Relaxed structures from a DFT study of Pd on Hf's site in HfO2 (Pca21)

They can include metastable forms and reference structures, such as a clean host or a free molecule. Learned potentials proposed many of the starting structures, and made any amorphous part.

A periodic cell (Hf31O64Pd, charge +2), relaxed in r2SCAN:
96
Lattice="10.4923 0 0 5.2462 -10.0601 0 5.2462 0 -10.1175" pbc="T T T"
Hf 15.898 -8.889 -10.107
Hf 18.556 -6.263 -10.08
Hf 13.322 -6.142 -10.075
Hf 8.067 -1.194 -10.116
Pd 10.998 -8.781 -10.014
Hf 13.124 -1.347 -10.037
O 19.734 -9.688 -9.756
O 17.171 -5.235 -8.859
O 6.646 -0.15 -8.869
O 14.545 -9.87 -8.828
O 11.896 -5.196 -8.837
O 9.289 -4.839 -8.821
O 14.526 -4.796 -8.839
O 11.95 -0.129 -8.803
O 11.268 -2.768 -8.403
O 16.407 -7.844 -8.312
O 8.582 -7.221 -8.283
O 13.815 -7.158 -8.258
O 5.983 -2.893 -8.335
O 8.577 -2.166 -8.322
O 13.878 -2.087 -8.261
O 11.185 -7.882 -8.207
Hf 10.312 -6.176 -7.551
Hf 15.558 -6.167 -7.562
Hf 7.716 -3.88 -7.583
Hf 12.935 -3.84 -7.567
Hf 10.323 -1.17 -7.551
Hf 12.986 -8.859 -7.547
Hf 18.067 -8.775 -7.488
Hf 5.178 -1.324 -7.431
O 9.099 -9.894 -6.581
O 6.472 -5.214 -6.315
O 11.706 -5.183 -6.325
O 9.079 -4.838 -6.299
O 14.33 -4.811 -6.303
O 6.488 -0.181 -6.314
O 11.657 -0.153 -6.277
O 14.31 -9.861 -6.247
O 12.401 -7.86 -5.781
O 9.762 -7.206 -5.766
O 15.037 -7.195 -5.756
O 7.12 -2.815 -5.824
O 12.387 -2.819 -5.811
O 9.769 -2.186 -5.788
O 7.126 -7.888 -5.715
O 4.55 -2.171 -5.723
Hf 10.68 -8.87 -5.084
Hf 13.256 -1.146 -5.087
Hf 15.852 -8.892 -4.962
Hf 8.052 -6.2 -5.021
Hf 13.299 -6.192 -5.04
Hf 5.426 -3.895 -5.013
Hf 10.663 -3.856 -5.037
Hf 8.038 -1.193 -5.008
O 9.259 -9.858 -3.891
O 6.657 -5.228 -3.794
O 11.917 -5.214 -3.795
O 9.287 -4.854 -3.787
O 14.534 -4.857 -3.766
O 6.636 -0.188 -3.788
O 11.907 -0.22 -3.781
O 14.513 -9.892 -3.632
O 11.192 -7.891 -3.265
O 13.826 -7.232 -3.253
O 3.316 -2.178 -3.291
O 5.979 -7.894 -3.223
O 8.575 -7.197 -3.219
O 5.968 -2.867 -3.248
O 11.201 -2.875 -3.248
O 8.58 -2.205 -3.241
Hf 5.048 -1.189 -2.563
Hf 7.702 -8.905 -2.545
Hf 12.87 -8.853 -2.517
Hf 5.091 -6.249 -2.501
Hf 10.329 -6.199 -2.508
Hf 7.703 -3.898 -2.537
Hf 12.964 -3.87 -2.527
Hf 10.332 -1.252 -2.456
O 9.057 -9.916 -1.295
O 6.482 -5.269 -1.262
O 11.721 -5.211 -1.268
O 9.104 -4.84 -1.262
O 1.126 -0.07 -1.301
O 3.833 -4.914 -1.235
O 6.39 -0.229 -1.241
O 14.18 -9.936 -1.096
O 1.869 -2.794 -0.776
O 4.509 -2.232 -0.76
O 12.393 -7.888 -0.735
O 4.653 -7.251 -0.703
O 9.803 -7.194 -0.709
O 7.131 -2.953 -0.744
O 9.722 -2.209 -0.704
O 7.357 -7.925 -0.606
Hf 5.391 -3.912 -0.016
Hf 10.681 -3.874 -0.019

A periodic cell (Hf31O64Pd, charge +2), relaxed in r2SCAN:
96
Lattice="10.4923 0 0 5.2462 -10.0601 0 5.2462 0 -10.1175" pbc="T T T"
Hf 13.305 -6.177 -10.087
Hf 10.658 -3.908 -10.093
Hf 18.366 -6.204 -10.036
Hf 13.26 -1.238 -10.025
Pd 11.01 -8.985 -9.844
O 19.926 -9.953 -8.953
O 14.613 -9.881 -8.839
O 11.872 -5.25 -8.828
O 17.104 -5.163 -8.848
O 9.243 -4.832 -8.846
O 14.505 -4.818 -8.848
O 6.807 -0.203 -8.769
O 11.973 -0.131 -8.829
O 16.487 -7.809 -8.377
O 8.601 -7.212 -8.371
O 13.825 -7.183 -8.29
O 5.947 -2.826 -8.325
O 11.206 -2.847 -8.339
O 8.59 -2.165 -8.305
O 13.807 -2.171 -8.287
O 11.177 -7.933 -8.142
Hf 18.196 -8.84 -7.559
Hf 10.281 -6.173 -7.556
Hf 15.554 -6.18 -7.57
Hf 12.921 -3.869 -7.564
Hf 7.692 -3.829 -7.566
Hf 5.104 -1.174 -7.554
Hf 10.345 -1.182 -7.55
Hf 13.028 -8.855 -7.5
O 9.071 -9.873 -6.363
O 14.336 -9.886 -6.294
O 6.445 -5.205 -6.32
O 11.683 -5.212 -6.306
O 9.064 -4.842 -6.316
O 14.313 -4.83 -6.311
O 6.465 -0.188 -6.314
O 11.698 -0.172 -6.303
O 7.136 -7.866 -5.808
O 9.737 -7.203 -5.789
O 15.015 -7.215 -5.8
O 7.149 -2.851 -5.779
O 12.386 -2.845 -5.79
O 4.528 -2.159 -5.768
O 9.772 -2.185 -5.771
O 12.403 -7.884 -5.74
Hf 10.625 -8.892 -5.096
Hf 5.41 -3.836 -5.059
Hf 13.28 -1.176 -5.054
Hf 15.899 -8.886 -5.036
Hf 8.024 -6.203 -5.038
Hf 13.274 -6.183 -5.05
Hf 10.657 -3.853 -5.035
Hf 8.033 -1.18 -5.033
O 9.26 -9.86 -3.807
O 14.506 -9.917 -3.784
O 6.635 -5.219 -3.788
O 11.918 -5.195 -3.767
O 9.27 -4.835 -3.784
O 14.539 -4.822 -3.779
O 6.605 -0.188 -3.814
O 11.91 -0.191 -3.768
O 5.986 -7.885 -3.282
O 11.145 -7.837 -3.313
O 13.851 -7.198 -3.3
O 8.54 -7.185 -3.21
O 5.966 -2.858 -3.246
O 11.22 -2.842 -3.237
O 3.332 -2.184 -3.25
O 8.584 -2.176 -3.224
Hf 12.828 -8.81 -2.633
Hf 5.104 -6.205 -2.625
Hf 5.077 -1.176 -2.55
Hf 10.377 -1.168 -2.56
Hf 7.698 -8.895 -2.502
Hf 10.292 -6.179 -2.507
Hf 12.958 -3.874 -2.492
Hf 7.691 -3.844 -2.521
O 14.444 -9.224 -1.399
O 9.132 -9.901 -1.266
O 6.551 -0.208 -1.268
O 6.412 -5.305 -1.245
O 11.634 -5.157 -1.241
O 3.811 -5.13 -1.239
O 9.057 -4.804 -1.248
O 1.234 -0.211 -1.23
O 14.982 -7.964 -0.839
O 12.325 -7.802 -0.827
O 4.531 -2.266 -0.774
O 9.748 -2.027 -0.755
O 9.747 -7.207 -0.724
O 1.917 -2.861 -0.709
O 7.171 -2.912 -0.676
O 7.217 -7.942 -0.619
Hf 10.686 -8.883 -0.005
Hf 10.621 -3.783 0
Hf 2.865 -1.204 0

A periodic cell (Hf31O64Pd, charge -3, atomic moments summing to 1 μB), relaxed in r2SCAN:
96
Lattice="10.4923 0 0 5.2462 -10.0601 0 5.2462 0 -10.1175" pbc="T T T"
Hf 15.894 -8.874 -10.108
Hf 13.283 -6.189 -10.091
Hf 18.555 -6.183 -10.092
Hf 10.641 -3.848 -10.099
Hf 15.921 -3.848 -10.068
Hf 13.274 -1.168 -10.052
Hf 8.026 -1.142 -10.079
O 14.524 -9.87 -8.853
O 11.841 -0.208 -8.854
O 19.647 -9.929 -8.8
O 11.888 -5.225 -8.829
O 17.131 -5.222 -8.809
O 9.257 -4.802 -8.829
O 14.524 -4.843 -8.822
O 6.716 -0.288 -8.742
O 16.445 -7.895 -8.286
O 8.555 -7.161 -8.259
O 13.824 -7.209 -8.3
O 5.939 -2.864 -8.258
O 11.206 -2.859 -8.278
O 13.836 -2.225 -8.275
O 8.604 -2.192 -8.248
O 11.213 -7.88 -7.892
Hf 12.882 -8.898 -7.585
Hf 18.229 -8.908 -7.634
Hf 15.565 -6.208 -7.574
Hf 7.685 -3.852 -7.558
Hf 12.939 -3.867 -7.555
Hf 10.31 -1.164 -7.582
Hf 5.088 -1.084 -7.634
Hf 10.299 -6.215 -7.537
O 14.341 -9.871 -6.331
O 9.107 -9.83 -6.295
O 6.433 -5.205 -6.289
O 11.701 -5.216 -6.278
O 9.056 -4.826 -6.276
O 14.321 -4.831 -6.299
O 6.46 -0.192 -6.262
O 11.739 -0.195 -6.342
O 7.194 -7.879 -5.815
O 15.034 -7.185 -5.781
O 4.543 -2.145 -5.753
O 9.796 -7.142 -5.665
O 12.419 -2.853 -5.738
O 7.173 -2.84 -5.745
O 9.809 -2.156 -5.748
O 12.487 -7.936 -5.588
Hf 15.941 -8.873 -5.087
Hf 10.678 -8.857 -5.046
Hf 8.019 -6.216 -5.005
Hf 13.304 -6.196 -5.009
Hf 5.422 -3.819 -5.031
Hf 10.663 -3.842 -5.015
Hf 8.054 -1.145 -5.042
Hf 13.309 -1.15 -5.047
O 9.287 -9.863 -3.785
O 14.543 -9.825 -3.805
O 11.923 -5.201 -3.757
O 6.702 -5.137 -3.773
O 9.305 -4.83 -3.755
O 14.552 -4.833 -3.776
O 6.664 -0.186 -3.761
O 11.884 -0.137 -3.828
O 6.021 -7.753 -3.405
O 8.589 -2.175 -3.272
O 11.181 -7.888 -3.187
O 8.598 -7.195 -3.222
O 13.829 -7.175 -3.192
O 5.946 -2.82 -3.217
O 11.191 -2.842 -3.209
O 3.32 -2.155 -3.23
Hf 7.665 -8.88 -2.491
Hf 12.934 -8.878 -2.514
Hf 5.078 -6.196 -2.475
Hf 10.321 -6.193 -2.495
Hf 7.709 -3.821 -2.498
Hf 12.938 -3.824 -2.481
Hf 5.069 -1.134 -2.497
Hf 10.317 -1.133 -2.477
O 14.137 -10.056 -1.356
O 1.422 -0.459 -1.35
O 6.464 -5.17 -1.252
O 3.84 -4.729 -1.256
O 9.111 -9.811 -1.249
O 11.71 -5.216 -1.24
O 9.078 -4.825 -1.242
O 6.4 -0.161 -1.245
O 7.286 -7.807 -0.796
Pd 5.387 -8.865 -0.705
O 12.441 -7.897 -0.678
O 9.842 -7.144 -0.67
O 4.513 -6.971 -0.687
O 7.152 -2.848 -0.694
O 9.798 -2.192 -0.688
O 4.546 -2.136 -0.683
O 1.95 -2.923 -0.615

A periodic cell (Hf63O128Pd, charge -2, atomic moments summing to 1.9 μB), relaxed in r2SCAN:
192
Lattice="0 10.0601 10.1175 0 10.0601 -10.1175 -10.4923 10.0601 0" pbc="T T T"
O -6.458 15.279 -8.856
O -1.296 10.227 -8.831
O -3.848 14.913 -8.848
O -9.05 19.872 -8.787
O -1.931 12.949 -8.269
O -7.155 17.937 -8.287
Hf -0.175 8.92 -7.612
Hf -2.784 11.222 -7.61
Hf -5.417 13.921 -7.589
Hf -8.048 16.272 -7.578
O -1.403 10.266 -6.314
O -4.045 14.906 -6.32
O -6.666 15.273 -6.323
O -9.278 19.913 -6.291
O -0.704 7.892 -5.769
O -3.318 12.23 -5.763
O -5.942 12.915 -5.785
O -8.568 17.255 -5.759
O -3.336 17.271 -5.782
O -5.954 17.949 -5.768
O -0.701 12.96 -5.695
O -8.521 22.256 -5.664
Hf -2.435 8.891 -5.06
Hf -5.066 11.237 -5.057
Hf -5.074 16.269 -5.052
Hf -10.308 21.308 -5.061
Hf -7.693 13.911 -5.045
Hf -2.458 13.915 -5.038
Hf -10.323 16.266 -5.048
Hf -7.706 18.948 -5.049
O -1.205 5.212 -3.791
O -3.822 9.876 -3.799
O -6.443 10.234 -3.804
O -1.202 10.257 -3.793
O -9.056 14.92 -3.799
O -3.829 14.914 -3.789
O -6.446 15.284 -3.792
O -1.203 15.276 -3.783
O -9.081 19.932 -3.779
O -3.829 19.931 -3.793
O -6.457 20.315 -3.791
O -9.072 24.971 -3.776
O -7.139 12.907 -3.269
O -1.905 17.918 -3.29
O -1.918 7.896 -3.244
O -4.534 12.234 -3.246
O -1.932 12.93 -3.217
O -9.793 17.272 -3.244
O -4.546 17.271 -3.245
O -7.174 17.954 -3.24
O -9.802 22.288 -3.216
O -7.169 22.994 -3.22
Hf -0.18 3.823 -2.494
Hf -2.795 6.208 -2.528
Hf -5.414 8.895 -2.525
Hf -0.172 8.895 -2.526
Hf -8.069 11.221 -2.508
Hf -2.793 11.233 -2.526
Hf -5.422 13.914 -2.525
Hf -0.176 13.921 -2.517
Hf -8.048 16.265 -2.525
Hf -2.791 16.276 -2.521
Hf -5.428 18.951 -2.522
Hf -8.05 21.302 -2.525
O -1.54 20.165 -1.366
O -1.426 5.279 -1.261
O -4.022 9.871 -1.269
O -6.603 10.288 -1.265
O -1.413 10.256 -1.268
O -9.291 14.939 -1.271
O -4.039 14.904 -1.263
O -6.663 15.286 -1.268
O -1.421 15.275 -1.26
O -9.294 19.94 -1.264
O -4.103 19.95 -1.261
O -6.69 20.307 -1.263
O -9.289 24.952 -1.255
O -0.757 2.951 -0.753
O -8.51 12.304 -0.812
O -3.339 7.216 -0.721
O -5.957 7.892 -0.73
O -0.704 7.906 -0.708
O -3.321 12.229 -0.714
O -5.916 12.949 -0.7
O -0.707 12.922 -0.707
O -8.585 17.274 -0.716
O -3.339 17.267 -0.726
O -5.962 17.945 -0.712
O -0.697 17.924 -0.702
O -8.575 22.294 -0.707
O -3.343 22.288 -0.711
O -5.957 22.983 -0.717
O -8.545 27.27 -0.662
Hf -2.43 3.846 0.004
Hf -5.078 6.209 0.004
Hf -7.712 8.917 -0.017
Hf -2.453 8.892 0.001
Hf -5.075 11.239 -0.002
Hf -7.702 13.92 -0.002
Hf -2.455 13.919 0.004
Hf -10.336 16.264 -0.001
Hf -5.072 16.265 0.003
Hf -7.706 18.946 0.005
Hf -2.45 18.963 0.009
Hf -10.323 21.298 0.002
Hf -5.09 21.299 0.007
Hf -7.698 23.984 0.004
Hf -10.314 26.326 0.023
Pd -10.231 11.38 0.207
O -1.227 5.246 1.271
O -3.833 9.879 1.261
O -6.45 10.245 1.261
O -1.211 10.253 1.257
O -9.097 14.889 1.27
O -3.835 14.903 1.264
O -6.457 15.291 1.272
O -1.211 15.266 1.268
O -9.086 19.932 1.254
O -3.872 19.92 1.26
O -6.471 20.309 1.265
O -9.075 24.949 1.278
O -4.541 7.213 1.806
O -1.926 7.894 1.81
O -4.546 12.237 1.82
O -7.169 12.91 1.803
O -1.924 12.914 1.811
O -9.789 17.262 1.814
O -4.545 17.261 1.816
O -7.172 17.947 1.818
O -1.911 17.925 1.821
O -9.792 22.291 1.81
O -4.541 22.293 1.814
O -7.16 22.975 1.804
O -9.799 27.308 1.839
O -9.779 12.237 2.153
Hf -2.806 6.205 2.53
Hf -5.429 8.886 2.533
Hf -0.178 8.887 2.523
Hf -2.804 11.235 2.534
Hf -5.431 13.917 2.533
Hf -0.174 13.916 2.537
Hf -8.052 16.26 2.538
Hf -2.796 16.264 2.537
Hf -5.422 18.949 2.527
Hf -8.044 21.294 2.524
Hf -0.201 3.885 2.576
Hf -8.043 11.221 2.555
O -1.43 5.234 3.811
O -4.043 9.877 3.793
O -6.655 10.242 3.802
O -1.419 10.243 3.776
O -9.287 14.914 3.818
O -4.049 14.904 3.793
O -6.668 15.279 3.796
O -1.421 15.279 3.796
O -9.284 19.935 3.766
O -4.031 19.931 3.788
O -6.659 20.311 3.789
O -9.298 24.963 3.8
O -0.7 7.888 4.325
O -3.331 12.234 4.34
O -5.948 12.922 4.343
O -0.713 12.915 4.326
O -8.573 17.27 4.346
O -3.326 17.265 4.346
O -5.947 17.948 4.337
O -8.57 22.303 4.313
Hf -10.316 21.29 5.046
Hf -2.44 8.885 5.068
Hf -5.073 11.236 5.065
Hf -7.694 13.922 5.085
Hf -2.447 13.914 5.067
Hf -10.32 16.285 5.094
Hf -5.074 16.268 5.063
Hf -7.695 18.955 5.063
O -1.198 10.254 6.293
O -3.828 14.908 6.321
O -6.445 15.28 6.325
O -9.084 19.956 6.269
O -9.779 22.309 6.824
O -4.558 12.239 6.863
O -1.929 12.91 6.85
O -9.785 17.271 6.891
O -4.542 17.27 6.866
O -7.162 17.947 6.867
Hf -0.165 8.929 7.64
Hf -2.794 11.225 7.603
Hf -5.415 13.919 7.596
Hf -8.047 16.281 7.615
O -4.04 14.911 8.85
O -9.124 19.776 8.757
O -6.657 15.277 8.852

A periodic cell (Hf63O128Pd), relaxed in r2SCAN:
192
Lattice="0 10.0601 10.1175 0 10.0601 -10.1175 -10.4923 10.0601 0" pbc="T T T"
O -1.126 10.269 -8.935
O -3.823 14.894 -8.857
O -9.045 19.98 -8.85
O -6.452 15.283 -8.849
O -1.915 12.945 -8.265
O -7.178 17.968 -8.304
Hf -0.172 8.892 -7.597
Hf -2.785 11.254 -7.587
Hf -5.42 13.918 -7.579
Hf -8.043 16.265 -7.575
O -1.408 10.249 -6.355
O -4.045 14.903 -6.323
O -6.669 15.272 -6.318
O -9.265 19.926 -6.335
O -0.699 7.889 -5.776
O -3.326 12.23 -5.773
O -5.951 12.917 -5.767
O -8.579 17.257 -5.771
O -3.343 17.271 -5.791
O -5.959 17.94 -5.784
O -8.566 22.298 -5.76
O -0.706 12.929 -5.746
Hf -2.444 8.888 -5.062
Hf -5.075 11.231 -5.055
Hf -5.076 16.264 -5.052
Hf -10.316 21.292 -5.063
Hf -7.703 13.91 -5.044
Hf -2.456 13.913 -5.041
Hf -10.327 16.257 -5.04
Hf -7.7 18.937 -5.05
O -1.196 5.2 -3.77
O -3.831 9.867 -3.794
O -6.456 10.249 -3.79
O -1.209 10.245 -3.81
O -9.076 14.896 -3.783
O -3.834 14.902 -3.792
O -6.455 15.268 -3.792
O -1.204 15.26 -3.788
O -9.082 19.929 -3.798
O -3.835 19.918 -3.797
O -6.459 20.306 -3.792
O -9.073 24.962 -3.784
O -1.918 7.875 -3.255
O -7.175 17.939 -3.252
O -1.91 17.901 -3.31
O -4.545 12.23 -3.246
O -7.178 12.911 -3.223
O -1.925 12.912 -3.236
O -9.788 17.259 -3.241
O -4.552 17.259 -3.248
O -9.796 22.287 -3.249
O -7.171 22.978 -3.243
Hf -0.158 3.805 -2.491
Hf -2.782 6.183 -2.512
Hf -5.416 8.878 -2.527
Hf -0.179 8.882 -2.531
Hf -8.07 11.215 -2.513
Hf -2.8 11.23 -2.524
Hf -5.424 13.911 -2.522
Hf -0.173 13.91 -2.518
Hf -8.045 16.259 -2.524
Hf -2.796 16.262 -2.531
Hf -5.432 18.944 -2.523
Hf -8.048 21.293 -2.524
O -1.603 20.118 -1.402
O -4.047 9.87 -1.265
O -6.68 10.227 -1.268
O -1.425 10.235 -1.274
O -9.267 14.892 -1.252
O -4.045 14.894 -1.26
O -6.652 15.288 -1.263
O -1.425 15.265 -1.263
O -9.303 19.929 -1.266
O -4.134 19.948 -1.252
O -6.7 20.301 -1.259
O -9.287 24.964 -1.257
O -1.407 5.149 -1.241
O -0.639 2.784 -0.664
O -3.322 7.192 -0.718
O -5.948 7.878 -0.714
O -0.715 7.864 -0.73
O -3.335 12.232 -0.716
O -5.97 12.914 -0.715
O -0.711 12.911 -0.714
O -8.58 17.258 -0.714
O -3.343 17.265 -0.742
O -5.968 17.939 -0.716
O -0.716 17.905 -0.72
O -8.583 22.298 -0.72
O -3.326 22.28 -0.711
O -5.957 22.979 -0.72
O -8.579 27.336 -0.728
O -8.528 12.216 -0.642
Hf -2.423 3.799 0.033
Hf -5.064 6.184 -0.004
Hf -7.682 8.872 -0.005
Hf -2.452 8.881 0.004
Hf -5.074 11.235 0.003
Hf -2.454 13.915 0.007
Hf -7.68 13.962 0.028
Hf -10.318 16.258 0.007
Hf -5.066 16.27 0.001
Hf -7.702 18.941 0.01
Hf -2.462 18.945 -0.013
Hf -10.32 21.294 0.004
Hf -5.09 21.301 0.012
Hf -7.698 23.976 0.006
Hf -10.324 26.319 0.005
Pd -10.081 11.302 0.231
O -1.21 5.238 1.28
O -3.826 9.875 1.262
O -6.435 10.25 1.272
O -1.206 10.246 1.252
O -9.083 14.903 1.286
O -3.826 14.911 1.269
O -6.45 15.285 1.269
O -1.206 15.287 1.274
O -9.074 19.936 1.265
O -3.799 19.955 1.267
O -6.444 20.301 1.27
O -9.072 24.965 1.275
O -4.546 7.2 1.802
O -1.92 7.89 1.808
O -4.542 12.241 1.806
O -7.161 12.935 1.828
O -1.916 12.92 1.813
O -9.782 17.268 1.806
O -4.528 17.276 1.802
O -7.16 17.948 1.824
O -1.909 17.978 1.833
O -9.785 22.295 1.813
O -4.535 22.302 1.82
O -7.159 22.972 1.807
O -9.773 27.341 1.8
O -9.803 12.243 1.965
Hf -2.806 6.209 2.532
Hf -5.406 8.881 2.536
Hf -0.174 8.89 2.528
Hf -2.795 11.237 2.532
Hf -5.407 13.926 2.545
Hf -0.172 13.915 2.54
Hf -2.79 16.275 2.538
Hf -5.407 18.95 2.538
Hf -8.04 21.294 2.535
Hf -0.198 3.92 2.577
Hf -7.98 11.255 2.58
Hf -8.043 16.278 2.553
O -1.431 5.229 3.811
O -4.038 9.878 3.792
O -6.645 10.244 3.809
O -1.414 10.248 3.774
O -9.289 14.923 3.818
O -4.034 14.911 3.799
O -6.658 15.282 3.798
O -1.418 15.278 3.805
O -9.281 19.929 3.793
O -4.031 19.937 3.794
O -6.658 20.309 3.796
O -9.291 24.965 3.799
O -0.705 7.885 4.32
O -3.325 12.236 4.343
O -5.953 12.913 4.338
O -0.702 12.911 4.34
O -3.327 17.268 4.339
O -5.944 17.95 4.343
O -8.568 22.292 4.335
O -8.573 17.268 4.352
Hf -2.445 8.884 5.057
Hf -5.065 11.236 5.075
Hf -7.69 13.93 5.078
Hf -2.437 13.909 5.081
Hf -10.325 16.288 5.097
Hf -5.066 16.27 5.073
Hf -7.692 18.949 5.068
Hf -10.316 21.286 5.055
O -1.201 10.246 6.284
O -3.821 14.903 6.324
O -6.448 15.276 6.325
O -9.072 19.919 6.333
O -4.556 12.239 6.864
O -1.91 12.901 6.884
O -9.793 17.266 6.885
O -4.53 17.255 6.88
O -7.157 17.942 6.87
O -9.772 22.289 6.854
Hf -0.218 8.907 7.62
Hf -2.81 11.215 7.595
Hf -5.417 13.915 7.597
Hf -8.051 16.269 7.593
O -4.035 14.891 8.851
O -6.666 15.279 8.856
O -9.351 19.984 8.857

A periodic cell (Hf63O128Pd, charge +2), relaxed in r2SCAN:
192
Lattice="0 10.0601 10.1175 0 10.0601 -10.1175 -10.4923 10.0601 0" pbc="T T T"
O -1.034 10.154 -8.904
O -3.866 14.937 -8.818
O -6.455 15.277 -8.843
O -8.993 19.829 -8.735
O -1.85 12.895 -8.387
O -7.153 17.936 -8.322
Hf -2.764 11.265 -7.566
Hf -5.432 13.92 -7.561
Hf -8.034 16.242 -7.586
Hf -0.143 8.811 -7.518
O -1.412 10.23 -6.348
O -4.046 14.911 -6.309
O -6.668 15.266 -6.313
O -9.258 19.925 -6.281
O -3.335 12.241 -5.798
O -5.953 12.909 -5.776
O -0.726 12.911 -5.776
O -8.58 17.267 -5.789
O -3.337 17.272 -5.771
O -5.958 17.936 -5.778
O -0.713 7.881 -5.74
O -8.558 22.302 -5.737
Hf -5.069 11.232 -5.062
Hf -7.694 13.893 -5.063
Hf -10.306 16.266 -5.072
Hf -10.32 21.291 -5.051
Hf -2.46 8.887 -5.05
Hf -2.461 13.917 -5.037
Hf -5.08 16.268 -5.035
Hf -7.696 18.939 -5.032
O -1.191 5.245 -3.791
O -3.845 9.869 -3.794
O -1.215 10.242 -3.808
O -6.471 10.255 -3.801
O -9.073 14.908 -3.817
O -3.84 14.897 -3.782
O -6.462 15.26 -3.786
O -1.21 15.255 -3.793
O -9.08 19.928 -3.777
O -3.82 19.922 -3.791
O -6.447 20.315 -3.783
O -9.072 24.961 -3.786
O -4.551 12.232 -3.255
O -9.772 17.26 -3.252
O -1.899 17.91 -3.295
O -1.928 7.877 -3.242
O -7.174 12.901 -3.241
O -1.93 12.902 -3.246
O -4.545 17.26 -3.234
O -7.156 17.957 -3.239
O -9.793 22.287 -3.247
O -7.154 22.98 -3.236
Hf -0.083 3.891 -2.654
Hf -8.034 11.171 -2.622
Hf -2.774 6.19 -2.495
Hf -5.408 8.879 -2.544
Hf -0.178 8.882 -2.534
Hf -2.807 11.23 -2.515
Hf -5.425 13.911 -2.525
Hf -0.177 13.899 -2.517
Hf -8.031 16.29 -2.528
Hf -2.79 16.257 -2.534
Hf -5.41 18.962 -2.511
Hf -8.043 21.29 -2.519
O -1.551 20.146 -1.375
O -4.066 9.866 -1.259
O -1.433 10.22 -1.271
O -6.71 10.274 -1.261
O -9.235 14.928 -1.291
O -4.045 14.883 -1.252
O -6.612 15.335 -1.261
O -1.424 15.258 -1.264
O -9.302 19.919 -1.255
O -6.683 20.313 -1.255
O -9.287 24.952 -1.266
O -1.379 4.956 -1.245
O -4.09 19.973 -1.25
O -0.732 7.811 -0.757
O -10.344 12.716 -0.764
O -3.308 7.164 -0.695
O -5.935 7.903 -0.731
O -3.381 12.245 -0.726
O -8.898 12.425 -0.712
O -6.107 12.88 -0.729
O -0.726 12.895 -0.721
O -8.563 17.257 -0.699
O -3.32 17.269 -0.743
O -0.698 17.897 -0.723
O -5.942 17.963 -0.702
O -8.572 22.293 -0.716
O -3.188 22.32 -0.725
O -5.911 22.978 -0.714
O -8.565 27.317 -0.716
Hf -5.099 6.217 0.011
Hf -7.652 8.84 -0.008
Hf -2.457 8.88 0.006
Hf -5.088 11.234 0.014
Hf -2.457 13.912 0.009
Hf -10.308 16.253 0.012
Hf -5.031 16.298 -0.005
Hf -7.685 18.947 0.012
Hf -2.426 18.936 -0.008
Hf -10.315 21.291 0.005
Hf -5.048 21.304 0.019
Hf -7.689 23.967 0.001
Hf -10.321 26.295 0.002
Hf -2.583 3.919 0.099
Hf -7.619 14.091 0.053
Pd -9.993 11.076 0.354
O -1.199 10.235 1.247
O -1.238 5.238 1.271
O -3.826 9.883 1.259
O -6.44 10.246 1.281
O -9.102 14.883 1.284
O -3.832 14.912 1.278
O -6.455 15.308 1.27
O -1.208 15.271 1.266
O -9.057 19.933 1.267
O -3.734 19.982 1.274
O -6.397 20.302 1.265
O -9.066 24.937 1.262
O -4.538 7.222 1.807
O -1.916 7.902 1.812
O -4.548 12.245 1.804
O -7.184 12.928 1.787
O -1.915 12.91 1.81
O -9.785 17.258 1.798
O -4.513 17.285 1.797
O -7.159 17.957 1.844
O -1.895 17.954 1.843
O -9.782 22.281 1.817
O -4.483 22.348 1.79
O -7.141 22.962 1.804
O -9.779 27.281 1.824
O -9.811 12.14 2.029
Hf -5.406 8.886 2.55
Hf -0.164 8.891 2.526
Hf -2.791 11.233 2.529
Hf -0.167 13.907 2.529
Hf -2.784 16.265 2.543
Hf -5.394 18.946 2.544
Hf -8.028 21.288 2.529
Hf -0.196 3.891 2.569
Hf -2.799 6.249 2.568
Hf -7.956 11.26 2.642
Hf -5.404 13.919 2.556
Hf -8.054 16.29 2.57
O -1.424 5.203 3.794
O -4.027 9.879 3.794
O -6.634 10.234 3.829
O -1.401 10.25 3.77
O -9.294 14.911 3.813
O -4.033 14.898 3.812
O -6.656 15.277 3.795
O -1.411 15.272 3.801
O -9.27 19.915 3.795
O -4.031 19.942 3.795
O -6.648 20.302 3.792
O -9.277 24.952 3.789
O -0.706 7.873 4.312
O -3.317 12.237 4.343
O -5.961 12.893 4.317
O -0.693 12.922 4.347
O -3.33 17.265 4.341
O -8.559 22.278 4.317
O -8.575 17.257 4.351
O -5.939 17.944 4.352
Hf -7.685 18.93 5.047
Hf -10.317 21.285 5.033
Hf -2.433 8.892 5.059
Hf -5.053 11.232 5.085
Hf -7.687 13.938 5.087
Hf -2.439 13.907 5.078
Hf -10.331 16.275 5.098
Hf -5.057 16.263 5.079
O -1.187 10.242 6.288
O -3.801 14.903 6.349
O -6.439 15.274 6.326
O -9.071 19.899 6.329
O -9.718 22.3 6.791
O -4.515 12.249 6.863
O -1.827 12.903 6.892
O -9.783 17.258 6.882
O -4.516 17.252 6.892
O -7.148 17.944 6.87
Hf -0.209 8.89 7.625
Hf -2.767 11.22 7.584
Hf -5.413 13.911 7.597
Hf -8.049 16.263 7.593
O -4.06 14.914 8.884
O -6.665 15.281 8.86
O -9.298 19.967 8.893
